Computed properties of W2MoPt (Pmmm)

This crystal was built from W2RuPt (Pmmm) by replacing Ru by Mo.

We optimised the atoms and lattice with plane-wave r2SCAN in our DFT code, keeping the symmetry. For comparison we relaxed it with the hybrid HSE06 (our DFT code).

Computing times, on virtual CPUs of a shared AMD EPYC server
Method | k-points | One run
r2SCAN (our DFT code) | 13×9×7 | 32 s on 1 CPU
OFR2 (VASP) | 13×9×7 | not given
r2SCAN+rVV10 (VASP) | 13×9×7 | not given
HSE06 (our DFT code) | 11×7×6 | 49 s on 2 CPUs
PBEsol+DMFT (w2dynamics) | 18×12×8 | not given
One run is the wall time to compute the 4-atom cell from scratch, at fixed geometry with those k-points, plus any analysis of its bands, orbitals and charges, which differs between methods. DMFT's k-points and times are for primitive cells, which can have fewer atoms, and one run covers its bands and all the iterations of its loop.

A machine-learned potential finds that this structure, once disturbed, distorts and gains at least 29 meV per atom. The plasma energy is the unscreened one, from the bands' slopes on the Fermi surface, which was sampled on a fine grid of its own, and not on the k-mesh. It is not the plasmon's energy, which is shifted by transitions between bands. Among metals that have been measured, Drude fits to optical data mostly come within 10% of such values for simple and noble metals. They are up to about 40% lower for transition metals and their compounds, and lower still for strongly correlated ones. The mean over directions is a root mean square. Spin-orbit coupling can matter with Pt and W: in tests on metals with 5d elements, it lowered the plasma energy by 5% typically and 17% at most. The product ρλ of resistivity and mean free path follows from the Fermi surface alone, which was sampled on a fine grid of its own, and not on the k-mesh. It assumes one mean free path λ for all electrons, and gives neither ρ nor λ by itself. The smaller it is, the less resistivity a thin film's or wire's surfaces add. As a guide to real films it is rough: among metals that have been measured, fits to resistivity against thickness match it for some, and are larger for most, at times tenfold. The mean over directions is a harmonic one. Spin-orbit coupling can matter with Pt and W: in tests on W and Pt, it raised ρλ by 10 to 25%. HSE06 tends to make a metal's bands too wide and its moments too large, so a GGA is often nearer to measurement.

The crystal is orthorhombic (Pmmm). Its primitive cell in fractional coordinates:
a, b, c = 2.681, 4.117, 5.681 Å; α, β, γ = 90°, 90°, 90°
Mo 0.5 0.5 0
W 0 0 0.2531
W 0 0 0.7469
Pt 0.5 0.5 0.5

Property | r2SCAN | HSE06
Formation energy (eV/atom) | 0.114 | 0.127
Volume per atom (Å³) | 15.68 | 15.53
Drude plasma energy (mean over directions), in eV | 6.03 | n/a
Resistivity times mean free path, ρλ (mean over directions), in 10⁻¹⁶ Ω m² | 8.21 | n/a

It has no band gap in r2SCAN, and the states at the Fermi level are mainly W d and Mo d. It has none in HSE06 either. Dynamical mean-field theory (PBEsol+DMFT in w2dynamics; U = 3.2 eV and J = 0.53 eV on Mo d) describes the paramagnet at 600 K. Such results depend on U and J. The paramagnet is a Fermi liquid. It has a mass enhancement of 1.0 and no large unscreened d moment.

At 0 K, PBEsol in our DFT code finds it unstable against strain. In r2SCAN it is unstable against its elements.